Relaxed structures: TiNiSi

Films of TiNiSi with (110) faces were cut to different thicknesses. Each has the bulk's composition, and bare surfaces. Indices refer to the conventional cell of the ordered crystal (F-43m). The in-plane lattice was held at the bulk's, and all atoms relaxed.

The (110) surface of TiNiSi (F-43m), 3.9 Å film, relaxed in PBEsol (Quantum ESPRESSO):
6
Lattice="5.5176 0 0 0 3.9016 0 0 0 14.9518" pbc="T T F"
Ni 1.328 0 6.533
Si 0.015 1.951 6.553
Ti 2.795 1.951 6.621
Ti 0.036 0 8.331
Si 2.774 0 8.399
Ni 4.087 1.951 8.419

The (110) surface of TiNiSi (F-43m), 5.9 Å film, relaxed in PBEsol (Quantum ESPRESSO):
9
Lattice="5.5176 0 0 0 3.9016 0 0 0 16.9036" pbc="T T F"
Ti 2.784 1.951 6.502
Ni 1.364 0 6.587
Si 0.108 1.951 6.589
Si 2.702 0 8.452
Ti 5.436 0 8.452
Ni 4.041 1.951 8.452
Ni 1.364 0 10.316
Si 0.108 1.951 10.315
Ti 2.784 1.951 10.402

The (110) surface of TiNiSi (F-43m), 7.8 Å film, relaxed in PBEsol (Quantum ESPRESSO):
12
Lattice="5.5176 0 0 0 3.9016 0 0 0 18.8554" pbc="T T F"
Ti 2.802 1.951 6.503
Ni 1.371 0 6.589
Si 0.125 1.951 6.611
Si 2.717 0 8.425
Ni 4.079 1.951 8.446
Ti 5.459 0 8.473
Ni 1.32 0 10.409
Ti 2.7 1.951 10.382
Si 5.476 1.951 10.43
Si 2.884 0 12.244
Ni 4.13 1.951 12.266
Ti 0.044 0 12.352

The (110) surface of TiNiSi (F-43m), 9.8 Å film, relaxed in PBEsol (Quantum ESPRESSO):
15
Lattice="5.5176 0 0 0 3.9016 0 0 0 20.8072" pbc="T T F"
Ti 2.813 1.951 6.504
Ni 1.382 0 6.587
Si 0.129 1.951 6.603
Si 2.726 0 8.433
Ni 4.08 1.951 8.447
Ti 5.472 0 8.466
Ni 1.36 0 10.404
Ti 2.716 1.951 10.404
Si 5.483 1.951 10.404
Ti 5.472 0 12.342
Si 2.726 0 12.374
Ni 4.08 1.951 12.36
Ni 1.382 0 14.22
Si 0.129 1.951 14.204
Ti 2.813 1.951 14.304
